CaY2Ru (P4/mmm)

The starting structure is a calculated one from the Alexandria database (agm003173913).

Structure relaxed by r2SCAN in our DFT code. Relaxed separately: the hybrid HSE06 (our DFT code).

Computing times, on virtual CPUs of a shared AMD EPYC server
Method | k-points | One run
r2SCAN (our DFT code) | 11×11×4 | 36 s on 1 CPU
LAK (VASP) | 11×11×4 | not given
MS-B86bl (VASP) | 11×11×4 | not given
rMS-RPBEl (VASP) | 11×11×4 | not given
HSE06 (our DFT code) | 10×10×4 | 62 s on 4 CPUs
PBEsol+DMFT (w2dynamics) | 12×12×4 | not given
One run is the wall time to compute the 4-atom cell from scratch, at fixed geometry with those k-points, plus any analysis of its bands, orbitals and charges, which differs between methods. DMFT's k-points and times are for primitive cells, which can have fewer atoms, and one run covers its bands and all the iterations of its loop.

The plasma energy is the unscreened one, from the bands' slopes on the Fermi surface, which was sampled on a fine grid of its own, and not on the k-mesh. It is not the plasmon's energy, which is shifted by transitions between bands. Among metals that have been measured, Drude fits to optical data mostly come within 10% of such values for simple and noble metals. They are up to about 40% lower for transition metals and their compounds, and lower still for strongly correlated ones. The mean over directions is a root mean square. The resistivity is only the part that phonons cause in a perfect, ordered crystal, by the Boltzmann equation with harmonic phonons and no thermal expansion. In tests, half of 74 compounds measured 1.1 to 2 times r2SCAN's value, or 1.2 to 2.1 times PBEsol's, in part from their defects. A quarter measured more, carbides often several times as much, and a few about a third less than was computed. The mean over directions is the inverse of the mean conductivity, and is near a polycrystal's value. HSE06 tends to make a metal's bands too wide and its moments too large, so a GGA is often nearer to measurement.

data_CaY2Ru
_symmetry_space_group_name_H-M 'P4/mmm'
_symmetry_Int_Tables_number 123
_cell_length_a 3.45
_cell_length_b 3.45
_cell_length_c 9.594
_cell_angle_alpha 90
_cell_angle_beta 90
_cell_angle_gamma 90
loop_
_atom_site_label
_atom_site_fract_x
_atom_site_fract_y
_atom_site_fract_z
Ca1 0 0 0
Y1 0.5 0.5 0.3303
Ru1 0 0 0.5

At 0 K, r2SCAN finds no imaginary vibration in a supercell of 128 atoms.

Property | r2SCAN | HSE06
Formation energy (eV/atom) | −0.235 | −0.303
Volume per atom (Å³) | 28.55 | 28.57
Resistivity from phonons at 300 K (mean over directions), in μΩ cm | 12.6 | n/a
Drude plasma energy (mean over directions), in eV | 3.40 | n/a

It has no band gap in r2SCAN. It has none in HSE06 either. PBEsol in our DFT code disagrees on the resistivity from phonons at 300 K (mean over directions), giving 17.1 μΩ cm. Dynamical mean-field theory (PBEsol+DMFT in w2dynamics; U = 4.7 eV and J = 0.62 eV on Ru d) describes the paramagnet at 600 K. Such results depend on U and J. The paramagnet is a Fermi liquid. It has a mass enhancement of 1.0 and no large unscreened d moment.